Crystal record: Ag2TcBr6 (R-3)

The starting structure is a calculated one, made by putting other elements into a structure from the Materials Project or the Crystallography Open Database and relaxing it with the learned potential PET-OMat.

How was it computed?
The geometry is from r2SCAN+rVV10 (our DFT code, 500 eV cutoff) under symmetry constraints. Single-point runs followed with the hybrid HSE06 (our DFT code). Values from rVV10 (our DFT code) follow a separate relaxation.

Computing times, on virtual CPUs of a shared AMD EPYC server
Method | k-points | One run
r2SCAN+rVV10 (our DFT code) | 6×6×6 | 69 s on 1 CPU
r2SCAN+rVV10 (VASP) | 6×6×6 | not given
rVV10 (our DFT code) | 6×6×6 | 62 s on 1 CPU
r2SCAN (our DFT code) | 6×6×6 | 40 s on 1 CPU
MS-B86bl (VASP) | 6×6×6 | not given
HSE06 (our DFT code) | 6×6×6 | 2.8 min on 8 CPUs
HSE03 (our DFT code) | 6×6×6 | 1.9 min on 8 CPUs
One run is the wall time to compute the 9-atom cell from scratch, at fixed geometry with those k-points, plus any analysis of its bands, orbitals and charges, which differs between methods.

The formation energy's elemental references include the Br2 molecule. HSE06 tends to make a metal's bands too wide and its moments too large, so a GGA is often nearer to measurement. The density of states is a broadened average over interpolated bands, and can be 20% or more from the value at the Fermi level itself.

Where are the atoms?
The crystal is trigonal (R-3). Its primitive cell in fractional coordinates:
a, b, c = 6.972, 6.972, 6.972 Å; α, β, γ = 58.88°, 58.88°, 58.88°
Br 0.2232 0.6264 0.8991
Br 0.7768 0.3736 0.1009
Br 0.6264 0.8991 0.2232
Br 0.3736 0.1009 0.7768
Br 0.8991 0.2232 0.6264
Br 0.1009 0.7768 0.3736
Tc 0 0 0
Ag 0.6781 0.6781 0.6781
Ag 0.3219 0.3219 0.3219

What does the calculation predict?
Property | r2SCAN+rVV10 | HSE06 | rVV10
Formation energy (eV/atom) | −0.600 | n/a | −0.582
Volume per atom (Å³) | 25.95 | n/a | 26.76
Bulk modulus (GPa) | n/a | n/a | 27
Density of states at E_F (states/eV per atom) | 1.05 | 0.62 | 1.07

It has no band gap in r2SCAN+rVV10, and the states at the Fermi level are mainly Tc d and Br p. It has none in HSE06 or HSE03 either. PBEsol+DMFT in the program w2dynamics has no result, as its moments came out too far above those with which the cell was relaxed.

What is known of its stability?
At 0 K, rVV10 finds no imaginary vibration at the zone centre.